Relaxed structures: Fe3Co2Ni

Films of Fe3Co2Ni with (110) faces were cut to different thicknesses. Each has the bulk's composition, and bare surfaces. The in-plane lattice was held at the bulk's, and all atoms relaxed.

The (110) surface of Fe3Co2Ni (P4mm), 3.5 Å film, spin-polarized, relaxed in PBEsol:
12
Lattice="10.7703 0 0 0 3.4605 0 0 0 14.7303" pbc="T T F"
Fe 0.025 1.73 6.42
Fe 5.342 0 6.53
Fe 9.033 0 6.459
Co 1.737 0 6.6
Ni 3.542 1.73 6.571
Co 7.246 1.73 6.61
Co 7.246 0 8.12
Co 1.737 1.73 8.131
Ni 3.542 0 8.16
Fe 5.342 1.73 8.2
Fe 0.025 0 8.31
Fe 9.033 1.73 8.272

The (110) surface of Fe3Co2Ni (P4mm), 5.2 Å film, spin-polarized, relaxed in PBEsol:
18
Lattice="10.7703 0 0 0 3.4605 0 0 0 16.4605" pbc="T T F"
Co 7.163 1.73 6.434
Fe 5.424 0 6.489
Fe 8.85 0 6.486
Fe 0.068 1.73 6.461
Ni 3.618 1.73 6.549
Co 1.777 0 6.6
Ni 3.614 0 8.23
Co 7.146 0 8.23
Fe 10.766 0 8.23
Co 1.883 1.73 8.23
Fe 5.418 1.73 8.23
Fe 8.919 1.73 8.23
Co 1.777 0 9.861
Ni 3.618 1.73 9.912
Fe 5.424 0 9.972
Fe 8.85 0 9.974
Fe 0.068 1.73 9.999
Co 7.163 1.73 10.026

The (110) surface of Fe3Co2Ni (P4mm), 6.9 Å film, spin-polarized, relaxed in PBEsol:
24
Lattice="10.7703 0 0 0 3.4605 0 0 0 18.1908" pbc="T T F"
Co 7.177 1.73 6.435
Fe 5.442 0 6.494
Fe 8.868 0 6.475
Fe 0.029 1.73 6.478
Co 1.771 0 6.633
Ni 3.602 1.73 6.557
Fe 0.004 0 8.239
Ni 3.616 0 8.227
Co 7.156 0 8.219
Co 1.875 1.73 8.213
Fe 5.41 1.73 8.223
Fe 8.901 1.73 8.214
Co 1.875 0 9.978
Fe 5.41 0 9.968
Fe 8.901 0 9.976
Fe 0.004 1.73 9.952
Ni 3.616 1.73 9.964
Co 7.156 1.73 9.972
Ni 3.602 0 11.633
Co 1.771 1.73 11.558
Fe 0.029 0 11.713
Fe 5.442 1.73 11.697
Fe 8.868 1.73 11.716
Co 7.177 0 11.756
